Relaxed structures: YIn3

The outermost plane of In on both faces of a (111) film of YIn3 was replaced by Pd, Tl or Pb. The film has 16 atoms in its cell. They relaxed, at the in-plane lattice that an earlier step gave it.

A (111) film of YIn3, about 11 Å thick, relaxed in PBE (GPAW):
16
Lattice="6.5816 0 0 -3.2908 5.6998 0 0 0 21.0591" pbc="T T F"
In 0 1.878 6.327
In -1.665 4.761 6.327
In 1.665 4.761 6.327
Y 3.291 1.9 6.608
In 1.623 0.937 9.143
In 4.959 0.937 9.143
In 3.291 3.826 9.143
Y 0 3.8 9.258
Y 0 0 11.801
In -1.623 2.863 11.916
In 1.623 2.863 11.916
In 0 5.674 11.916
Y 3.291 1.9 14.452
In 0 1.922 14.732
In -1.626 4.739 14.732
In 1.626 4.739 14.732

A (111) film of YIn3, about 11 Å thick, with Pd for the outermost In, relaxed in PBE (GPAW):
16
Lattice="6.5816 0 0 -3.2908 5.6998 0 0 0 21.4418" pbc="T T F"
Y 3.291 1.9 6.773
Pd 0 2.154 7.195
Pd -1.426 4.623 7.195
Pd 1.426 4.623 7.195
In 1.587 0.916 9.204
In 4.994 0.916 9.204
In 3.291 3.867 9.204
Y 0 3.8 9.476
Y 0 0 11.966
In -1.587 2.884 12.238
In 1.587 2.884 12.238
In 0 5.633 12.238
Pd 0 1.646 14.246
Pd -1.865 4.877 14.246
Pd 1.865 4.877 14.246
Y 3.291 1.9 14.669

A (111) film of YIn3, about 11 Å thick, with Tl for the outermost In, relaxed in PBE (GPAW):
16
Lattice="6.5816 0 0 -3.2908 5.6998 0 0 0 21.4418" pbc="T T F"
Tl 0 1.89 6.411
Tl -1.654 4.755 6.411
Tl 1.654 4.755 6.411
Y 3.291 1.9 6.776
In 1.631 0.942 9.327
In 4.95 0.942 9.327
In 3.291 3.816 9.327
Y 0 3.8 9.477
Y 0 0 11.964
In -1.631 2.858 12.115
In 1.631 2.858 12.115
In 0 5.683 12.115
Y 3.291 1.9 14.666
Tl 0 1.91 15.031
Tl -1.637 4.745 15.031
Tl 1.637 4.745 15.031

A (111) film of YIn3, about 11 Å thick, with Pb for the outermost In, relaxed in PBE (GPAW):
16
Lattice="6.5816 0 0 -3.2908 5.6998 0 0 0 21.4418" pbc="T T F"
Pb 0 1.895 6.463
Pb -1.65 4.753 6.463
Pb 1.65 4.753 6.463
Y 3.291 1.9 6.843
In 1.614 0.932 9.368
In 4.967 0.932 9.368
Y 0 3.8 9.4
In 3.291 3.836 9.368
Y 0 0 12.042
In -1.614 2.868 12.074
In 1.614 2.868 12.074
In 0 5.664 12.074
Y 3.291 1.9 14.599
Pb 0 1.905 14.979
Pb -1.641 4.747 14.979
Pb 1.641 4.747 14.979
